Relaxed structures: NiAu

Films of NiAu with (001) faces were cut to different thicknesses. Each has the bulk's composition, and bare surfaces. The in-plane lattice was held at the bulk's, and all atoms relaxed.

NiAu (C2/m), spin-polarized, relaxed in PBEsol (Quantum ESPRESSO):
{"group": "C2/m", "cell": {"a": 9.215, "b": 2.771, "c": 4.476, "beta": 107.02}, "sites": [["Au", "4i", 0.1124, 0, 0.8384], ["Ni", "4i", 0.1417, 0.5, 0.3627]]}

The (001) surface of NiAu (C2/m), 4.3 Å film, spin-polarized, relaxed in PBEsol (Quantum ESPRESSO):
4
Lattice="2.771 0 0 -1.3855 4.6076 0 0 0 15.8983" pbc="T T F"
Au 1.385 3.38 6.547
Ni 1.385 0.863 7.359
Ni 0 2.439 8.539
Au 1.385 4.53 9.351

The (001) surface of NiAu (C2/m), 8.6 Å film, spin-polarized, relaxed in PBEsol (Quantum ESPRESSO):
8
Lattice="2.771 0 0 -1.3855 4.6076 0 0 0 20.1817" pbc="T T F"
Au 1.385 3.366 6.567
Ni 1.385 0.835 7.343
Ni 0 2.431 8.534
Au 1.385 4.543 9.397
Au 1.385 2.061 10.785
Ni 0 4.173 11.648
Ni 0 1.161 12.839
Au 1.385 3.238 13.615

The (001) surface of NiAu (C2/m), 12.9 Å film, spin-polarized, relaxed in PBEsol (Quantum ESPRESSO):
12
Lattice="2.771 0 0 -1.3855 4.6076 0 0 0 24.4652" pbc="T T F"
Au 1.385 3.364 6.564
Ni 1.385 0.833 7.343
Ni 0 2.429 8.532
Au 1.385 4.539 9.397
Au 1.385 2.053 10.784
Ni 0 4.134 11.642
Ni 0 1.164 12.823
Au 1.385 3.245 13.681
Au 1.385 0.76 15.069
Ni 0 2.869 15.933
Ni 1.385 4.465 17.122
Au 1.385 1.934 17.901

The (001) surface of NiAu (C2/m), 17.1 Å film, spin-polarized, relaxed in PBEsol (Quantum ESPRESSO):
16
Lattice="2.771 0 0 -1.3855 4.6076 0 0 0 28.7486" pbc="T T F"
Au 1.385 3.363 6.558
Ni 1.385 0.831 7.339
Ni 0 2.429 8.527
Au 1.385 4.539 9.395
Au 1.385 2.053 10.781
Ni 0 4.134 11.642
Ni 0 1.163 12.821
Au 1.385 3.243 13.68
Au 1.385 0.749 15.069
Ni 0 2.829 15.928
Ni 1.385 4.467 17.107
Au 1.385 1.94 17.968
Au 0 4.062 19.353
Ni 0 1.564 20.222
Ni 1.385 3.161 21.41
Au 1.385 0.63 22.191
